Relaxed structures: YScF6

In YScF6, a fraction x of the Sc atoms was replaced by In. Every composition used one cell of 16 atoms with 2 of these sites, and the atoms and the lattice relaxed.

YScF6 (C2), relaxed in PBEsol:
{"group": "C2", "cell": {"a": 5.937, "b": 5.937, "c": 8.345, "beta": 90.01}, "sites": [["F", "4c", 0, 0.0004, 0.7386], ["F", "4c", 0.2492, 0.7489, 0.9959], ["F", "4c", 0.25, 0.2505, 0.5001], ["Sc", "2b", 0, 0.0005, 0.5], ["Y", "2a", 0, 0.9998, 0]]}

Y2ScInF12 (I-42m), unstable to distortion according to a learned potential, relaxed in r2SCAN:
{"group": "I-42m", "cell": {"a": 5.986, "c": 16.843}, "sites": [["F", "4e", 0, 0, 0.1188], ["F", "4e", 0, 0, 0.3785], ["F", "8i", 0.2461, 0.2461, 0], ["F", "8i", 0.25, 0.25, 0.7493], ["In", "2b", 0, 0, 0.5], ["Sc", "2a", 0, 0, 0], ["Y", "4e", 0, 0, 0.2485]]}

YInF6 (C2), relaxed in PBEsol:
{"group": "C2", "cell": {"a": 6.008, "b": 6.008, "c": 8.455, "beta": 90.0}, "sites": [["F", "4c", 0, 0.9999, 0.7431], ["F", "4c", 0.2498, 0.2504, 0.0002], ["F", "4c", 0.25, 0.7497, 0.5], ["In", "2b", 0, 0.9998, 0.5], ["Y", "2a", 0, 0.0002, 0]]}

YInF6 (started in C2), relaxed in r2SCAN:
{"group": "Amm2", "cell": {"a": 8.469, "b": 6.018, "c": 6.018}, "sites": [["F", "4c", 0.2578, 0, 0], ["F", "4d", 0, 0.2499, 0.7499], ["F", "4e", 0.5, 0.25, 0.2501], ["In", "2b", 0.5, 0, 0.0001], ["Y", "2a", 0, 0, 0]]}
